Relaxed structures: Ag12Al5Ga

In Ag12Al5Ga, every Ga atom was replaced by Zn, In or Sn. Each began in the structure of Ag12Al5Ga, and the atoms and the lattice relaxed within its symmetry.

Ag12Al5Ga (P-62m), relaxed in GAM (VASP):
{"group": "P-62m", "cell": {"a": 7.899, "c": 5.77}, "sites": [["Ag", "3f", 0, 0.3638, 0], ["Ag", "3g", 0, 0.3611, 0.5], ["Ag", "6i", 0, 0.6949, 0.2509], ["Al", "1b", 0, 0, 0.5], ["Al", "4h", "1/3", "2/3", 0.2501], ["Ga", "1a", 0, 0, 0]]}

Ag12Al5Zn (P-62m), relaxed in PBEsol (our DFT code) (doubtful: the k-mesh, or the interpolation on it, may be too coarse):
{"group": "P-62m", "cell": {"a": 7.64, "c": 5.694}, "sites": [["Ag", "3f", 0, 0.3653, 0], ["Ag", "3g", 0, 0.3633, 0.5], ["Ag", "6i", 0, 0.6978, 0.2505], ["Al", "1b", 0, 0, 0.5], ["Al", "4h", "1/3", "2/3", 0.2499], ["Zn", "1a", 0, 0, 0]]}

Ag12Al5Zn (P-62m), relaxed in GAM (VASP) (doubtful: the k-mesh, or the interpolation on it, may be too coarse):
{"group": "P-62m", "cell": {"a": 7.889, "c": 5.772}, "sites": [["Ag", "3f", 0, 0.6358, 0], ["Ag", "3g", 0, 0.6396, 0.5], ["Ag", "6i", 0, 0.3051, 0.2511], ["Al", "1b", 0, 0, 0.5], ["Al", "4h", "1/3", "2/3", 0.2503], ["Zn", "1a", 0, 0, 0]]}

Ag12Al5Zn (P-62m), relaxed in HSE06 (our DFT code) (doubtful: the k-mesh, or the interpolation on it, may be too coarse):
{"group": "P-62m", "cell": {"a": 7.76, "c": 5.76}, "sites": [["Ag", "3f", 0, 0.6339, 0], ["Ag", "3g", 0, 0.6381, 0.5], ["Ag", "6i", 0, 0.3033, 0.2509], ["Al", "1b", 0, 0, 0.5], ["Al", "4h", "1/3", "2/3", 0.2503], ["Zn", "1a", 0, 0, 0]]}

Ag12Al5In (P-62m), relaxed in PBEsol (our DFT code):
{"group": "P-62m", "cell": {"a": 7.719, "c": 5.751}, "sites": [["Ag", "3f", 0, 0.3728, 0], ["Ag", "3g", 0, 0.3607, 0.5], ["Ag", "6i", 0, 0.6911, 0.2553], ["Al", "1b", 0, 0, 0.5], ["Al", "4h", "1/3", "2/3", 0.2507], ["In", "1a", 0, 0, 0]]}

Ag12Al5In (P-62m), relaxed in GAM (VASP):
{"group": "P-62m", "cell": {"a": 7.974, "c": 5.804}, "sites": [["Ag", "3f", 0, 0.6313, 0], ["Ag", "3g", 0, 0.6431, 0.5], ["Ag", "6i", 0, 0.3115, 0.2541], ["Al", "1b", 0, 0, 0.5], ["Al", "4h", "1/3", "2/3", 0.2513], ["In", "1a", 0, 0, 0]]}

Ag12Al5In (P-62m), relaxed in HSE06 (our DFT code):
{"group": "P-62m", "cell": {"a": 7.843, "c": 5.805}, "sites": [["Ag", "3f", 0, 0.373, 0], ["Ag", "3g", 0, 0.3606, 0.5], ["Ag", "6i", 0, 0.6907, 0.2552], ["Al", "1b", 0, 0, 0.5], ["Al", "4h", "1/3", "2/3", 0.251], ["In", "1a", 0, 0, 0]]}

Ag12Al5Sn (P-62m), relaxed in PBEsol (our DFT code) (doubtful: the k-mesh, or the interpolation on it, may be too coarse):
{"group": "P-62m", "cell": {"a": 7.691, "c": 5.846}, "sites": [["Ag", "3f", 0, 0.6237, 0], ["Ag", "3g", 0, 0.6372, 0.5], ["Ag", "6i", 0, 0.3083, 0.2571], ["Al", "1b", 0, 0, 0.5], ["Al", "4h", "1/3", "2/3", 0.2502], ["Sn", "1a", 0, 0, 0]]}

Ag12Al5Sn (P-62m), relaxed in GAM (VASP) (doubtful: the k-mesh, or the interpolation on it, may be too coarse):
{"group": "P-62m", "cell": {"a": 7.976, "c": 5.823}, "sites": [["Ag", "3f", 0, 0.631, 0], ["Ag", "3g", 0, 0.6425, 0.5], ["Ag", "6i", 0, 0.3116, 0.2539], ["Al", "1b", 0, 0, 0.5], ["Al", "4h", "1/3", "2/3", 0.2512], ["Sn", "1a", 0, 0, 0]]}

Ag12Al5Sn (P-62m), relaxed in HSE06 (our DFT code) (doubtful: the k-mesh, or the interpolation on it, may be too coarse):
{"group": "P-62m", "cell": {"a": 7.799, "c": 5.923}, "sites": [["Ag", "3f", 0, 0.6234, 0], ["Ag", "3g", 0, 0.6356, 0.5], ["Ag", "6i", 0, 0.308, 0.2568], ["Al", "1b", 0, 0, 0.5], ["Al", "4h", "1/3", "2/3", 0.2499], ["Sn", "1a", 0, 0, 0]]}
